Relaxed structures: Ti2CGe

In Ti2CGe, every Ti atom was replaced by Li, Al or Mo. Each began in the structure of Ti2CGe, and the atoms and the lattice relaxed within its symmetry.

Ti2CGe (P63/mmc), relaxed in AM05 (VASP):
{"group": "P6_3/mmc", "cell": {"a": 3.05, "c": 12.905}, "sites": [["C", "2a", 0, 0, 0], ["Ge", "2d", "1/3", "2/3", 0.75], ["Ti", "4f", "1/3", "2/3", 0.0893]]}

Li2CGe (P63/mmc), unstable to distortion according to a learned potential, relaxed in AM05 (VASP):
{"group": "P6_3/mmc", "cell": {"a": 2.73, "c": 15.731}, "sites": [["C", "2a", 0, 0, 0], ["Ge", "2d", "1/3", "2/3", 0.75], ["Li", "4f", "1/3", "2/3", 0.0912]]}

Al2CGe (P63/mmc), relaxed in AM05 (VASP):
{"group": "P6_3/mmc", "cell": {"a": 3.08, "c": 12.745}, "sites": [["Al", "4f", "1/3", "2/3", 0.0814], ["C", "2a", 0, 0, 0], ["Ge", "2d", "1/3", "2/3", 0.75]]}

Al2CGe (P63/mmc), relaxed in r2SCAN (our DFT code):
{"group": "P6_3/mmc", "cell": {"a": 3.084, "c": 12.728}, "sites": [["Al", "4f", "1/3", "2/3", 0.0812], ["C", "2a", 0, 0, 0], ["Ge", "2d", "1/3", "2/3", 0.75]]}

Al2CGe (P63/mmc), relaxed in LDA (CP2K):
{"group": "P6_3/mmc", "cell": {"a": 3.05, "c": 12.578}, "sites": [["Al", "4f", "1/3", "2/3", 0.0813], ["C", "2a", 0, 0, 0], ["Ge", "2d", "1/3", "2/3", 0.75]]}

Mo2CGe (P63/mmc), relaxed in PBEsol (our DFT code):
{"group": "P6_3/mmc", "cell": {"a": 3.102, "c": 12.508}, "sites": [["C", "2a", 0, 0, 0], ["Ge", "2d", "1/3", "2/3", 0.75], ["Mo", "4f", "1/3", "2/3", 0.0897]]}

Mo2CGe (P63/mmc), relaxed in AM05 (VASP):
{"group": "P6_3/mmc", "cell": {"a": 3.09, "c": 12.545}, "sites": [["C", "2a", 0, 0, 0], ["Ge", "2d", "1/3", "2/3", 0.75], ["Mo", "4f", "1/3", "2/3", 0.0893]]}

Mo2CGe (P63/mmc), held on the lattice of Ti2CGe, relaxed in PBEsol (our DFT code):
{"group": "P6_3/mmc", "cell": {"a": 3.053, "c": 12.881}, "sites": [["C", "2a", 0, 0, 0], ["Ge", "2d", "1/3", "2/3", 0.75], ["Mo", "4f", "1/3", "2/3", 0.0897]]}

Mo2CGe (P63/mmc), held on the lattice of Ti2CGe, relaxed in AM05 (VASP):
{"group": "P6_3/mmc", "cell": {"a": 3.05, "c": 12.905}, "sites": [["C", "2a", 0, 0, 0], ["Ge", "2d", "1/3", "2/3", 0.75], ["Mo", "4f", "1/3", "2/3", 0.0892]]}
